Relaxed structures: CaWO4

The amount of Mn in CaWO4 was varied, by putting it in place of one Ca atom in cells of 48 and 24 atoms. In each cell the atoms and the lattice relaxed.

Mn substituting for Ca in CaWO4 (I41/a), 12.5% Mn, spin-polarized, relaxed in HSE06:
{"group": "I-4", "cell": {"a": 7.414, "c": 22.631}, "sites": [["Ca", "2a", 0, 0, 0], ["Ca", "2b", 0, 0, 0.5], ["Ca", "2c", 0, 0.5, 0.25], ["Ca", "8g", 0.249, 0.7501, 0.8741], ["Mn", "2d", 0, 0.5, 0.75], ["O", "8g", 0.0391, 0.1955, 0.2066], ["O", "8g", 0.041, 0.1997, 0.7078], ["O", "8g", 0.0479, 0.6965, 0.9573], ["O", "8g", 0.0481, 0.6949, 0.4573], ["O", "8g", 0.0505, 0.3024, 0.829], ["O", "8g", 0.0519, 0.2911, 0.3306], ["O", "8g", 0.0551, 0.7937, 0.5835], ["O", "8g", 0.0594, 0.7975, 0.0846], ["W", "4e", 0, 0, 0.2503], ["W", "4f", 0, 0.5, 0.5002], ["W", "8g", 0.2466, 0.7477, 0.6282]]}

Mn substituting for Ca in CaWO4 (I41/a), 12.5% Mn, spin-polarized, relaxed in PBEsol:
{"group": "I-4", "cell": {"a": 7.354, "c": 22.315}, "sites": [["Ca", "2a", 0, 0, 0], ["Ca", "2b", 0, 0, 0.5], ["Ca", "2c", 0, 0.5, 0.25], ["Ca", "8g", 0.2486, 0.7503, 0.8741], ["Mn", "2d", 0, 0.5, 0.75], ["O", "8g", 0.0341, 0.1983, 0.2055], ["O", "8g", 0.0371, 0.2051, 0.7069], ["O", "8g", 0.0455, 0.3022, 0.8277], ["O", "8g", 0.0467, 0.7002, 0.9565], ["O", "8g", 0.047, 0.6982, 0.4564], ["O", "8g", 0.0472, 0.2868, 0.3291], ["O", "8g", 0.0525, 0.7911, 0.5827], ["O", "8g", 0.0574, 0.7953, 0.0842], ["W", "4e", 0, 0, 0.2508], ["W", "4f", 0, 0.5, 0.5003], ["W", "8g", 0.2458, 0.7472, 0.6291]]}

Mn substituting for Ca in CaWO4 (I41/a), 12.5% Mn, spin-polarized, relaxed in r2SCAN:
{"group": "I-4", "cell": {"a": 7.382, "c": 22.504}, "sites": [["Ca", "2a", 0, 0, 0], ["Ca", "2b", 0, 0, 0.5], ["Ca", "2c", 0, 0.5, 0.25], ["Ca", "8g", 0.2489, 0.75, 0.8741], ["Mn", "2d", 0, 0.5, 0.75], ["O", "8g", 0.0371, 0.1972, 0.206], ["O", "8g", 0.0396, 0.2031, 0.7077], ["O", "8g", 0.0465, 0.6986, 0.9569], ["O", "8g", 0.0468, 0.6972, 0.4568], ["O", "8g", 0.0481, 0.3019, 0.8288], ["O", "8g", 0.0496, 0.2887, 0.33], ["O", "8g", 0.0531, 0.7924, 0.583], ["O", "8g", 0.0573, 0.7959, 0.0842], ["W", "4e", 0, 0, 0.2505], ["W", "4f", 0, 0.5, 0.5001], ["W", "8g", 0.2465, 0.7475, 0.6282]]}

Mn substituting for Ca in CaWO4 (I41/a), 25% Mn, spin-polarized, relaxed in HSE06:
24
Lattice="-2.6059 -2.6081 -5.6216 2.6059 2.6081 -5.6216 5.2204 -5.2247 0" pbc="T T T"
O 3.857 -4.424 -9.414
O 1.334 -0.828 -9.372
W 2.612 -5.223 -8.428
Ca 5.218 -2.614 -8.428
O 3.428 -6.507 -7.495
O 1.797 -3.939 -7.495
O 3.42 -1.237 -7.445
O 1.796 1.233 -7.445
O 4.423 -3.993 -6.58
O 0.771 -1.305 -6.62
W -0.017 -5.191 -5.625
Ca 2.604 -2.603 -5.621
W 0.021 -0.03 -5.625
Ca 2.612 2.599 -5.621
O 3.984 -6.047 -4.643
O 1.24 -4.398 -4.643
O 3.92 -0.747 -4.645
O 1.296 0.743 -4.645
O 3.974 -3.413 -3.793
O 1.276 -1.785 -3.75
W 0.002 -2.61 -2.812
Mn 2.608 -0.002 -2.816
O 3.408 -3.844 -0.958
O 1.839 -1.307 -0.999

Mn substituting for Ca in CaWO4 (I41/a), 25% Mn, spin-polarized, relaxed in PBEsol:
24
Lattice="-2.5781 -2.584 -5.5378 2.5781 2.584 -5.5378 5.1755 -5.1874 0" pbc="T T T"
O 3.822 -4.362 -9.296
O 1.305 -0.865 -9.243
W 2.593 -5.183 -8.289
Ca 5.171 -2.599 -8.302
O 3.444 -6.476 -7.37
O 1.741 -3.889 -7.37
O 3.426 -1.223 -7.307
O 1.74 1.214 -7.307
O 4.339 -3.971 -6.509
O 0.789 -1.317 -6.548
W -0.014 -5.142 -5.547
Ca 2.582 -2.582 -5.536
W 0.024 -0.036 -5.547
Ca 2.584 2.572 -5.536
O 3.869 -0.765 -4.56
O 1.297 0.756 -4.56
O 3.956 -6.043 -4.545
O 1.229 -4.323 -4.545
O 3.941 -3.419 -3.758
O 1.283 -1.729 -3.705
W 0.005 -2.589 -2.776
Mn 2.583 -0.005 -2.773
O 3.424 -3.811 -0.971
O 1.799 -1.276 -1.01

Mn substituting for Ca in CaWO4 (I41/a), 25% Mn, spin-polarized, relaxed in r2SCAN:
24
Lattice="-2.5945 -2.5963 -5.5926 2.5945 2.5963 -5.5926 5.1965 -5.2 0" pbc="T T T"
O 3.839 -4.384 -9.376
O 1.317 -0.849 -9.325
W 2.6 -5.198 -8.382
Ca 5.195 -2.602 -8.384
O 3.436 -6.487 -7.455
O 1.764 -3.909 -7.455
O 3.424 -1.23 -7.396
O 1.769 1.227 -7.396
O 4.378 -3.974 -6.557
O 0.782 -1.31 -6.594
W -0.018 -5.165 -5.596
Ca 2.592 -2.59 -5.592
W 0.022 -0.031 -5.596
Ca 2.6 2.586 -5.592
O 3.966 -6.042 -4.606
O 1.235 -4.354 -4.606
O 3.895 -0.76 -4.615
O 1.298 0.756 -4.615
O 3.955 -3.416 -3.784
O 1.281 -1.751 -3.733
W 0.002 -2.598 -2.802
Mn 2.596 -0.002 -2.801
O 3.417 -3.826 -0.965
O 1.816 -1.29 -1.001
